Relaxed structures: Al3BN2P2

In Al3BN2P2, every Al atom was replaced by Ga or In. Each began in the structure of Al3BN2P2, and the atoms and the lattice relaxed within its symmetry.

Al3BN2P2 (P3m1), relaxed in r2SCAN (VASP):
{"group": "P3m1", "cell": {"a": 3.296, "c": 11.128}, "sites": [["Al", "1a", 0, 0, 0.2759], ["Al", "1c", "2/3", "1/3", 0.4937], ["Al", "1c", "2/3", "1/3", 0.9648], ["B", "1a", 0, 0, 0.7756], ["N", "1a", 0, 0, 0.4465], ["N", "1a", 0, 0, 0.9187], ["P", "1c", "2/3", "1/3", 0.1761], ["P", "1c", "2/3", "1/3", 0.7086]]}

Al3BN2P2 (P3m1), relaxed in PBEsol (Quantum ESPRESSO):
{"group": "P3m1", "cell": {"a": 3.286, "c": 11.175}, "sites": [["Al", "1a", 0, 0, 0.2775], ["Al", "1c", "2/3", "1/3", 0.4948], ["Al", "1c", "2/3", "1/3", 0.9633], ["B", "1a", 0, 0, 0.7755], ["N", "1a", 0, 0, 0.4476], ["N", "1a", 0, 0, 0.9175], ["P", "1c", "2/3", "1/3", 0.1746], ["P", "1c", "2/3", "1/3", 0.7092]]}

Al3BN2P2 (P3m1), relaxed in vdW-DF2 (VASP):
{"group": "P3m1", "cell": {"a": 3.36, "c": 11.307}, "sites": [["Al", "1a", 0, 0, 0.2742], ["Al", "1c", "2/3", "1/3", 0.4948], ["Al", "1c", "2/3", "1/3", 0.9671], ["B", "1a", 0, 0, 0.775], ["N", "1a", 0, 0, 0.4451], ["N", "1a", 0, 0, 0.9177], ["P", "1c", "2/3", "1/3", 0.1775], ["P", "1c", "2/3", "1/3", 0.7086]]}

Al3BN2P2 (P3m1), relaxed in LAK (VASP):
{"group": "P3m1", "cell": {"a": 3.314, "c": 11.144}, "sites": [["Al", "1a", 0, 0, 0.2752], ["Al", "1c", "2/3", "1/3", 0.4933], ["Al", "1c", "2/3", "1/3", 0.9657], ["B", "1a", 0, 0, 0.7753], ["N", "1a", 0, 0, 0.446], ["N", "1a", 0, 0, 0.919], ["P", "1c", "2/3", "1/3", 0.1771], ["P", "1c", "2/3", "1/3", 0.7085]]}

Ga3BN2P2 (P3m1), relaxed in r2SCAN (VASP):
{"group": "P3m1", "cell": {"a": 3.342, "c": 11.279}, "sites": [["B", "1a", 0, 0, 0.7731], ["Ga", "1a", 0, 0, 0.2729], ["Ga", "1c", "2/3", "1/3", 0.4997], ["Ga", "1c", "2/3", "1/3", 0.9695], ["N", "1a", 0, 0, 0.4451], ["N", "1a", 0, 0, 0.9139], ["P", "1c", "2/3", "1/3", 0.1765], ["P", "1c", "2/3", "1/3", 0.7094]]}

Ga3BN2P2 (P3m1), relaxed in PBEsol (Quantum ESPRESSO):
{"group": "P3m1", "cell": {"a": 3.327, "c": 11.282}, "sites": [["B", "1a", 0, 0, 0.7728], ["Ga", "1a", 0, 0, 0.2742], ["Ga", "1c", "2/3", "1/3", 0.5003], ["Ga", "1c", "2/3", "1/3", 0.9686], ["N", "1a", 0, 0, 0.4458], ["N", "1a", 0, 0, 0.9132], ["P", "1c", "2/3", "1/3", 0.1755], ["P", "1c", "2/3", "1/3", 0.7097]]}

Ga3BN2P2 (P3m1), relaxed in vdW-DF2 (VASP):
{"group": "P3m1", "cell": {"a": 3.444, "c": 11.591}, "sites": [["B", "1a", 0, 0, 0.7732], ["Ga", "1a", 0, 0, 0.2719], ["Ga", "1c", "2/3", "1/3", 0.5013], ["Ga", "1c", "2/3", "1/3", 0.97], ["N", "1a", 0, 0, 0.4445], ["N", "1a", 0, 0, 0.911], ["P", "1c", "2/3", "1/3", 0.1773], ["P", "1c", "2/3", "1/3", 0.7107]]}

Ga3BN2P2 (P3m1), relaxed in LAK (VASP):
{"group": "P3m1", "cell": {"a": 3.378, "c": 11.367}, "sites": [["B", "1a", 0, 0, 0.7736], ["Ga", "1a", 0, 0, 0.2714], ["Ga", "1c", "2/3", "1/3", 0.5001], ["Ga", "1c", "2/3", "1/3", 0.9698], ["N", "1a", 0, 0, 0.4445], ["N", "1a", 0, 0, 0.9138], ["P", "1c", "2/3", "1/3", 0.1766], ["P", "1c", "2/3", "1/3", 0.71]]}

In3BN2P2 (P3m1), relaxed in r2SCAN (VASP):
{"group": "P3m1", "cell": {"a": 3.592, "c": 12.221}, "sites": [["B", "1a", 0, 0, 0.7771], ["In", "1a", 0, 0, 0.2733], ["In", "1c", "2/3", "1/3", 0.5087], ["In", "1c", "2/3", "1/3", 0.9636], ["N", "1a", 0, 0, 0.4477], ["N", "1a", 0, 0, 0.9029], ["P", "1c", "2/3", "1/3", 0.1693], ["P", "1c", "2/3", "1/3", 0.7175]]}

In3BN2P2 (P3m1), relaxed in PBEsol (Quantum ESPRESSO):
{"group": "P3m1", "cell": {"a": 3.554, "c": 12.236}, "sites": [["B", "1a", 0, 0, 0.7758], ["In", "1a", 0, 0, 0.2756], ["In", "1c", "2/3", "1/3", 0.5098], ["In", "1c", "2/3", "1/3", 0.9628], ["N", "1a", 0, 0, 0.4482], ["N", "1a", 0, 0, 0.9019], ["P", "1c", "2/3", "1/3", 0.1681], ["P", "1c", "2/3", "1/3", 0.7179]]}

In3BN2P2 (P3m1), relaxed in vdW-DF2 (VASP):
{"group": "P3m1", "cell": {"a": 3.704, "c": 12.589}, "sites": [["B", "1a", 0, 0, 0.7781], ["In", "1a", 0, 0, 0.2732], ["In", "1c", "2/3", "1/3", 0.5096], ["In", "1c", "2/3", "1/3", 0.9636], ["N", "1a", 0, 0, 0.4473], ["N", "1a", 0, 0, 0.9001], ["P", "1c", "2/3", "1/3", 0.17], ["P", "1c", "2/3", "1/3", 0.7182]]}

Ga3BN2P2 (P3m1), held on the lattice of Al3BN2P2, relaxed in r2SCAN (VASP):
{"group": "P3m1", "cell": {"a": 3.296, "c": 11.128}, "sites": [["B", "1a", 0, 0, 0.7723], ["Ga", "1a", 0, 0, 0.2734], ["Ga", "1c", "2/3", "1/3", 0.5001], ["Ga", "1c", "2/3", "1/3", 0.9696], ["N", "1a", 0, 0, 0.4458], ["N", "1a", 0, 0, 0.9142], ["P", "1c", "2/3", "1/3", 0.1757], ["P", "1c", "2/3", "1/3", 0.7089]]}

Ga3BN2P2 (P3m1), held on the lattice of Al3BN2P2, relaxed in PBEsol (Quantum ESPRESSO):
{"group": "P3m1", "cell": {"a": 3.286, "c": 11.175}, "sites": [["B", "1a", 0, 0, 0.7723], ["Ga", "1a", 0, 0, 0.2747], ["Ga", "1c", "2/3", "1/3", 0.5007], ["Ga", "1c", "2/3", "1/3", 0.9687], ["N", "1a", 0, 0, 0.4463], ["N", "1a", 0, 0, 0.9133], ["P", "1c", "2/3", "1/3", 0.1747], ["P", "1c", "2/3", "1/3", 0.7093]]}

Ga3BN2P2 (P3m1), held on the lattice of Al3BN2P2, relaxed in vdW-DF2 (VASP):
{"group": "P3m1", "cell": {"a": 3.36, "c": 11.307}, "sites": [["B", "1a", 0, 0, 0.7717], ["Ga", "1a", 0, 0, 0.2727], ["Ga", "1c", "2/3", "1/3", 0.5018], ["Ga", "1c", "2/3", "1/3", 0.9703], ["N", "1a", 0, 0, 0.4458], ["N", "1a", 0, 0, 0.9119], ["P", "1c", "2/3", "1/3", 0.176], ["P", "1c", "2/3", "1/3", 0.7099]]}
